RuRhNiCo (Cmm2)

RuRhNiCo was derived from RuRhNiCu (Cmm2; itself made from NiCu3 by substitution) by replacing Cu by Co.

Method
The geometry is from PBEsol (our DFT code, 420 eV cutoff) under symmetry constraints. Values from the machine-learned potential PET-OMat-S and r2SCAN (our DFT code) follow a separate relaxation.

Computing times, on virtual CPUs of a shared Intel Xeon server
Method | k-points | One run
PBEsol (our DFT code) | 17×17×5 | 2.7 min on 2 CPUs
r2SCAN (our DFT code) | 17×17×5 | 2.9 min on 2 CPUs
r2SCAN-L (VASP) | 17×17×5 | not given
HSE06 (our DFT code) | 14×14×4 | 6.8 min on 12 CPUs
PET-OMat-S | n/a | under 1 s on 1 CPU
One run is the wall time to compute the 4-atom cell from scratch, at fixed geometry with those k-points, plus any analysis of its bands, orbitals and charges, which differs between methods.

A machine-learned potential finds that this structure, once disturbed, distorts and gains at least 171 meV per atom. The Fermi velocity is from interpolated bands, which at times puts it 10 to 20% too low. The density of states is a broadened average over interpolated bands, and can be 20% or more from the value at the Fermi level itself. Bulk RuRhNiCo was computed with parallel spins. At its relaxed geometry under PBEsol, the lower of two antiparallel starts ends within 15 meV per magnetic atom, so the true order is left open.

Properties
Property | Method and value
Formation energy (eV/atom) | PBEsol gives 0.328, PET-OMat-S gives 0.294
Spin moment per atom (μB) | PBEsol gives 0.60, r2SCAN gives 1.30
Volume per atom (Å³) | PBEsol gives 12.38, PET-OMat-S gives 12.91
Density of states at E_F (states/eV per atom) | PBEsol gives 1.80, r2SCAN gives 1.20
Mean Fermi velocity (10⁵ m/s) | PBEsol gives 2.3, r2SCAN gives 3.1

It has no band gap in PBEsol, and the states at the Fermi level are mainly Co d, Ni d, Ru d and Rh d.

Stability
At 0 K, PET-OMat-S finds it unstable, with imaginary vibration at the zone centre (down to 162i cm⁻¹). In PBEsol it is unstable against its elements.

Structure
data_RuRhNiCo
_symmetry_space_group_name_H-M 'Cmm2'
_symmetry_Int_Tables_number 35
_cell_length_a 2.664
_cell_length_b 4.36
_cell_length_c 8.528
_cell_angle_alpha 90
_cell_angle_beta 90
_cell_angle_gamma 90
loop_
_atom_site_label
_atom_site_fract_x
_atom_site_fract_y
_atom_site_fract_z
Ni1 0 0 0.0021
Co1 0 0 0.4982
Ru1 0 0.5 0.25
Rh1 0 0.5 0.7498